Tetragonal TaCr2Ga from first principles

This crystal was built from TaMn2Ga (P4/mmm) by replacing Mn by Cr.

Structure relaxed by r2SCAN in the program VASP. Relaxed separately: PBEsol (Quantum ESPRESSO), the machine-learned potential PET-OMat-S and SCAN (VASP).

Computing times, on virtual CPUs of a shared Intel Xeon server
Method | k-points | One run
r2SCAN (VASP) | 9×9×12 | not given
r2SCAN (GPAW) | 9×9×12 | 2 min on 8 CPUs
PBEsol (Quantum ESPRESSO) | 9×9×12 | not given
r2SCAN+SOC (VASP) | 9×9×12 | not given
SCAN (VASP) | 9×9×12 | not given
v2-sregTM (VASP) | 9×9×12 | not given
PET-OMat-S | n/a | under 1 s on 1 CPU
PBEsol+DMFT (w2dynamics) | 18×14×14 | not given
One run is the wall time to compute the 4-atom cell from scratch, at fixed geometry with those k-points, plus any analysis of its bands, orbitals and charges, which differs between methods. DMFT's k-points and times are for primitive cells, which can have fewer atoms, and one run covers its bands and all the iterations of its loop.

r2SCAN tends to overstate a metal's moments. The Fermi velocity is from interpolated bands, which at times puts it 10 to 20% too low. The density of states is a broadened average over interpolated bands, and can be 20% or more from the value at the Fermi level itself. The spins were started parallel, and another order may lie lower.

Property | r2SCAN | PBEsol | PET-OMat-S | SCAN
Formation energy (eV/atom) | 0.010 | 0.012 | −0.003 | −0.122
Spin moment per atom (μB) | 0.96 | 0.61 | n/a | 0.95
Volume per atom (Å³) | 14.39 | 13.69 | 14.28 | 14.10
Bulk modulus (GPa) | n/a | n/a | 144 | n/a
Density of states at E_F (states/eV per atom) | 0.57 | 1.00 | n/a | 0.56
Mean Fermi velocity (10⁵ m/s) | 3.4 | 2.5 | n/a | 3.5

It has no band gap in r2SCAN, and the states at the Fermi level are mainly Cr d. Dynamical mean-field theory (PBEsol+DMFT in w2dynamics; U = 4.5 eV and J = 0.7 eV on Cr d) describes the paramagnet at 600 K. Such results depend on U and J. The paramagnet is a metal whose quasiparticles are damped, so its mass enhancement is rough. It has a mass enhancement of 2.5 and unscreened d moments of up to 1.2 μB.

At 0 K, PET-OMat-S finds no imaginary vibration in a supercell of 64 atoms.

The crystal is tetragonal, P4/mmm (No. 123), with a = 4.243 Å, c = 3.197 Å. Its sites are Cr 2e (0, 1/2, 1/2); Ga 1c (1/2, 1/2, 0); Ta 1a (0, 0, 0).